Li2BaTe2 (I4/mmm)

The starting structure is a calculated one from the Alexandria database (agm002929031).

The geometry is from HSE06 (VASP, 520 eV cutoff) under symmetry constraints. Values from r2SCAN (VASP), the machine-learned potential MACE-MPA-0 and SCAN+rVV10 (VASP) follow a separate relaxation.

Computing times, on virtual CPUs of a shared Intel Xeon server
Method | k-points | One run
HSE06 (VASP) | 4×4×4 | 4.5 min on 2 CPUs
r2SCAN (VASP) | 6×6×6 | 1.8 min on 1 CPU
SCAN+rVV10 (VASP) | 6×6×6 | 2.8 min on 1 CPU
rSCAN (VASP) | 6×6×6 | 2.9 min on 1 CPU
DD-r2SCANH (VASP) | 4×4×4 | 2.7 min on 4 CPUs
MACE-MPA-0 | n/a | under 1 s on 1 CPU
One run is the wall time to compute the 5-atom cell from scratch, at fixed geometry with those k-points, plus any analysis of its bands, orbitals and charges, which differs between methods. One run of DD-r2SCANH (VASP) leaves out the run for its permittivity. Semilocal runs correct the energies, forces and stresses of HSE06 (VASP) for a coarse k-mesh, and a single run's time leaves them out.

Spin-orbit coupling is left out of the properties listed below, though the crystal holds Te. SCAN+rVV10 is the meta-GGA SCAN with nonlocal correlation for dispersion forces. SCAN+rVV10 typically makes a semiconductor's gap 0.8 eV too narrow. The HSE06 k-mesh is coarse, which can put its gap about 0.05 eV off.

The crystal is tetragonal (I4/mmm). Its primitive cell in fractional coordinates:
a, b, c = 4.403, 4.403, 7.94 Å; α, β, γ = 106.1°, 73.9°, 90°
Li 0.75 0.75 0.5
Li 0.25 0.25 0.5
Te 0.3656 0.6344 0.2687
Te 0.6344 0.3656 0.7313
Ba 0 0 0

Band gap (eV): HSE06 gives 2.05, r2SCAN gives 1.71, SCAN+rVV10 gives 1.65
Formation energy (eV/atom): HSE06 gives −1.485, r2SCAN gives −1.541, MACE-MPA-0 gives −1.317, SCAN+rVV10 gives −1.483
Volume per atom (Å³): HSE06 gives 28.32, r2SCAN gives 28.67, MACE-MPA-0 gives 28.94, SCAN+rVV10 gives 28.34
Bulk modulus (GPa): MACE-MPA-0 gives 26
Harmonic-mean hole mass (m_e): r2SCAN gives 0.54, SCAN+rVV10 gives 0.52
Shear modulus (GPa): MACE-MPA-0 gives 16
Debye temperature from elasticity (K): MACE-MPA-0 gives 197
Highest TO phonon at Γ (cm⁻¹): MACE-MPA-0 gives 331

In HSE06 the gap is direct; the valence edge is mainly Te p; the conduction edge is mainly Ba d. PBEsol+D3(BJ) in the program GPAW disagrees on the band gap, giving 0.97 eV. PBEsol in the program Quantum ESPRESSO disagrees on the band gap, giving 1.13 eV.

At 0 K, PBEsol in the program Quantum ESPRESSO finds no imaginary vibration at the zone centre.